Relaxed structures: Cs3KCl4

One point defect at a time was put into Cs3KCl4: Cs vacancy (site 1 of 2); Cs vacancy (site 2 of 2). The perfect cell has 32 atoms. Its lattice was held, and the atoms relaxed.

Cs3KCl4 (Cmmm), relaxed in r2SCAN (our DFT code):
{"group": "Cmmm", "cell": {"a": 9.709, "b": 13.687, "c": 4.827}, "sites": [["Cl", "4h", 0.2322, 0.5, 0.5], ["Cl", "4i", 0, 0.2606, 0], ["Cs", "2a", 0, 0, 0], ["Cs", "4f", 0.25, 0.25, 0.5], ["K", "2b", 0, 0.5, 0]]}

Cs3KCl4 (Cmmm), relaxed in PBEsol (our DFT code):
{"group": "Cmmm", "cell": {"a": 9.566, "b": 13.497, "c": 4.768}, "sites": [["Cl", "4h", 0.2342, 0.5, 0.5], ["Cl", "4i", 0, 0.2593, 0], ["Cs", "2a", 0, 0, 0], ["Cs", "4f", 0.25, 0.25, 0.5], ["K", "2b", 0, 0.5, 0]]}

Cs3KCl4 (Cmmm), relaxed in r2SCAN+rVV10 (our DFT code):
{"group": "Cmmm", "cell": {"a": 9.609, "b": 13.527, "c": 4.768}, "sites": [["Cl", "4h", 0.2313, 0.5, 0.5], ["Cl", "4i", 0, 0.261, 0], ["Cs", "2a", 0, 0, 0], ["Cs", "4f", 0.25, 0.25, 0.5], ["K", "2b", 0, 0.5, 0]]}

Cs3KCl4 (Cmmm), relaxed in LDA (SIESTA):
{"group": "Cmmm", "cell": {"a": 9.309, "b": 13.157, "c": 4.655}, "sites": [["Cl", "4h", 0.232, 0.5, 0.5], ["Cl", "4i", 0, 0.2601, 0], ["Cs", "2a", 0, 0, 0], ["Cs", "4f", 0.25, 0.25, 0.5], ["K", "2b", 0, 0.5, 0]]}

A neutral Cs vacancy (site 1 of 2) in Cs3KCl4 (Cmmm), 32-atom cell, spin-polarized, relaxed in r2SCAN (our DFT code):
{"group": "Immm", "cell": {"a": 9.709, "b": 13.687, "c": 19.309}, "sites": [["Cl", "4g", 0, 0.2772, 0], ["Cl", "4h", 0, 0.2603, 0.5], ["Cl", "8l", 0, 0.2587, 0.2507], ["Cl", "8m", 0.2127, 0.5, 0.3664], ["Cl", "8m", 0.2361, 0.5, 0.125], ["Cs", "2c", 0, 0, 0.5], ["Cs", "4i", 0, 0, 0.2447], ["Cs", "16o", 0.2469, 0.2458, 0.1234], ["K", "2b", 0, 0.5, 0.5], ["K", "2d", 0, 0.5, 0], ["K", "4j", 0, 0.5, 0.2439]]}

A neutral Cs vacancy (site 1 of 2) in Cs3KCl4 (Cmmm), 32-atom cell, spin-polarized, relaxed in PBEsol (our DFT code):
{"group": "Immm", "cell": {"a": 9.566, "b": 13.497, "c": 19.071}, "sites": [["Cl", "4g", 0, 0.2759, 0], ["Cl", "4h", 0, 0.2589, 0.5], ["Cl", "8l", 0, 0.2573, 0.2506], ["Cl", "8m", 0.2144, 0.5, 0.3665], ["Cl", "8m", 0.2381, 0.5, 0.1251], ["Cs", "2c", 0, 0, 0.5], ["Cs", "4i", 0, 0, 0.2447], ["Cs", "16o", 0.2469, 0.2457, 0.1234], ["K", "2b", 0, 0.5, 0.5], ["K", "2d", 0, 0.5, 0], ["K", "4j", 0, 0.5, 0.2443]]}

A neutral Cs vacancy (site 1 of 2) in Cs3KCl4 (Cmmm), 32-atom cell, spin-polarized, relaxed in r2SCAN+rVV10 (our DFT code):
{"group": "Immm", "cell": {"a": 9.609, "b": 13.527, "c": 19.073}, "sites": [["Cl", "4g", 0, 0.2759, 0], ["Cl", "4h", 0, 0.2604, 0.5], ["Cl", "8l", 0, 0.2598, 0.2511], ["Cl", "8m", 0.2134, 0.5, 0.367], ["Cl", "8m", 0.2352, 0.5, 0.1248], ["Cs", "2c", 0, 0, 0.5], ["Cs", "4i", 0, 0, 0.2449], ["Cs", "16o", 0.2465, 0.2458, 0.1235], ["K", "2b", 0, 0.5, 0.5], ["K", "2d", 0, 0.5, 0], ["K", "4j", 0, 0.5, 0.2439]]}

A neutral Cs vacancy (site 1 of 2) in Cs3KCl4 (Cmmm), 32-atom cell, spin-polarized, relaxed in LDA (SIESTA):
{"group": "Immm", "cell": {"a": 9.309, "b": 13.157, "c": 18.62}, "sites": [["Cl", "4g", 0, 0.2747, 0], ["Cl", "4h", 0, 0.26, 0.5], ["Cl", "8l", 0, 0.2586, 0.2506], ["Cl", "8m", 0.2113, 0.5, 0.3664], ["Cl", "8m", 0.2371, 0.5, 0.1246], ["Cs", "2c", 0, 0, 0.5], ["Cs", "4i", 0, 0, 0.2452], ["Cs", "16o", 0.2472, 0.2458, 0.1236], ["K", "2b", 0, 0.5, 0.5], ["K", "2d", 0, 0.5, 0], ["K", "4j", 0, 0.5, 0.2428]]}

A neutral Cs vacancy (site 2 of 2) in Cs3KCl4 (Cmmm), 32-atom cell, spin-polarized, relaxed in r2SCAN (our DFT code):
{"group": "C2/m", "cell": {"a": 16.781, "b": 19.309, "c": 9.709, "beta": 125.35}, "sites": [["Cl", "4i", 0.2438, 0, 0.7194], ["Cl", "4i", 0.2493, 0, 0.265], ["Cl", "8j", 0.0082, 0.1247, 0.2564], ["Cl", "8j", 0.015, 0.3714, 0.2742], ["Cl", "8j", 0.2496, 0.2506, 0.7328], ["Cs", "2a", 0, 0, 0], ["Cs", "2c", 0, 0, 0.5], ["Cs", "2d", 0, 0.5, 0.5], ["Cs", "4g", 0, 0.2533, 0], ["Cs", "4h", 0, 0.2463, 0.5], ["Cs", "8j", 0.242, 0.3769, 0.9965], ["K", "8j", 0.2485, 0.3756, 0.5004]]}

A neutral Cs vacancy (site 2 of 2) in Cs3KCl4 (Cmmm), 32-atom cell, spin-polarized, relaxed in PBEsol (our DFT code):
{"group": "C2/m", "cell": {"a": 16.543, "b": 19.071, "c": 9.566, "beta": 125.33}, "sites": [["Cl", "4i", 0.2439, 0, 0.7263], ["Cl", "4i", 0.2492, 0, 0.2657], ["Cl", "8j", 0.0089, 0.1244, 0.2559], ["Cl", "8j", 0.0107, 0.3703, 0.2723], ["Cl", "8j", 0.2499, 0.2497, 0.2654], ["Cs", "2a", 0, 0, 0], ["Cs", "2c", 0, 0, 0.5], ["Cs", "2d", 0, 0.5, 0.5], ["Cs", "4g", 0, 0.2536, 0], ["Cs", "4h", 0, 0.2453, 0.5], ["Cs", "8j", 0.2434, 0.3768, 0.9959], ["K", "8j", 0.2463, 0.376, 0.4963]]}

A neutral Cs vacancy (site 2 of 2) in Cs3KCl4 (Cmmm), 32-atom cell, spin-polarized, relaxed in r2SCAN+rVV10 (our DFT code):
{"group": "C2/m", "cell": {"a": 16.592, "b": 19.073, "c": 9.609, "beta": 125.39}, "sites": [["Cl", "4i", 0.2443, 0, 0.7175], ["Cl", "4i", 0.2489, 0, 0.265], ["Cl", "8j", 0.0069, 0.125, 0.2553], ["Cl", "8j", 0.0166, 0.3723, 0.2746], ["Cl", "8j", 0.2496, 0.251, 0.7324], ["Cs", "2a", 0, 0, 0], ["Cs", "2c", 0, 0, 0.5], ["Cs", "2d", 0, 0.5, 0.5], ["Cs", "4g", 0, 0.2536, 0], ["Cs", "4h", 0, 0.2473, 0.5], ["Cs", "8j", 0.2412, 0.3772, 0.9965], ["K", "8j", 0.25, 0.1247, 0.4978]]}

A neutral Cs vacancy (site 2 of 2) in Cs3KCl4 (Cmmm), 32-atom cell, spin-polarized, relaxed in LDA (SIESTA):
{"group": "C2/m", "cell": {"a": 16.118, "b": 18.62, "c": 9.309, "beta": 125.28}, "sites": [["Cl", "4i", 0.2439, 0, 0.7181], ["Cl", "4i", 0.2493, 0, 0.2644], ["Cl", "8j", 0.0064, 0.1251, 0.254], ["Cl", "8j", 0.0153, 0.3725, 0.2737], ["Cl", "8j", 0.25, 0.2507, 0.7334], ["Cs", "2a", 0, 0, 0], ["Cs", "2c", 0, 0, 0.5], ["Cs", "2d", 0, 0.5, 0.5], ["Cs", "4g", 0, 0.2542, 0], ["Cs", "4h", 0, 0.2475, 0.5], ["Cs", "8j", 0.2418, 0.3772, 0.9974], ["K", "8j", 0.2497, 0.3755, 0.5015]]}
